Relaxed structures: Sn6S5

In Sn6S5, a fraction x of the S atoms was replaced by Se. Every composition used one cell of 11 atoms with 5 of these sites, and the atoms and the lattice relaxed.

Sn6Se2S3 (C2), unstable to distortion according to a learned potential, relaxed in PBEsol (VASP):
{"group": "C2", "cell": {"a": 6.954, "b": 12.539, "c": 6.722, "beta": 112.76}, "sites": [["S", "2a", 0, 0.7119, 0], ["S", "2a", 0, 0.9983, 0], ["S", "2b", 0, 0.1497, 0.5], ["Se", "2a", 0, 0.2903, 0], ["Se", "2b", 0, 0.8475, 0.5], ["Sn", "4c", 0.2133, 0.6453, 0.7329], ["Sn", "4c", 0.2199, 0.3485, 0.7328], ["Sn", "4c", 0.2283, 0.5073, 0.2337]]}

Sn6Se3S2 (C2/m), relaxed in PBEsol (VASP):
{"group": "C2/m", "cell": {"a": 6.785, "b": 12.832, "c": 6.907, "beta": 112.95}, "sites": [["S", "4g", 0, 0.2892, 0], ["Se", "2a", 0, 0, 0], ["Se", "4h", 0, 0.1503, 0.5], ["Sn", "4i", 0.2109, 0.5, 0.2296], ["Sn", "8j", 0.2092, 0.3437, 0.7386]]}

Sn6Se4S (C2), relaxed in PBEsol (VASP):
{"group": "C2", "cell": {"a": 6.868, "b": 12.863, "c": 6.938, "beta": 113.02}, "sites": [["S", "2a", 0, 0.289, 0], ["Se", "2a", 0, 0.7058, 0], ["Se", "2a", 0, 0.9995, 0], ["Se", "2b", 0, 0.1501, 0.5], ["Se", "2b", 0, 0.8483, 0.5], ["Sn", "4c", 0.2029, 0.3483, 0.7348], ["Sn", "4c", 0.2148, 0.4987, 0.2306], ["Sn", "4c", 0.218, 0.6566, 0.7319]]}

Sn6Se5 (C2/m), relaxed in PBEsol (VASP):
{"group": "C2/m", "cell": {"a": 6.931, "b": 12.849, "c": 6.98, "beta": 112.78}, "sites": [["Se", "2a", 0, 0, 0], ["Se", "4g", 0, 0.2946, 0], ["Se", "4h", 0, 0.1521, 0.5], ["Sn", "4i", 0.218, 0.5, 0.2336], ["Sn", "8j", 0.2118, 0.3484, 0.7273]]}
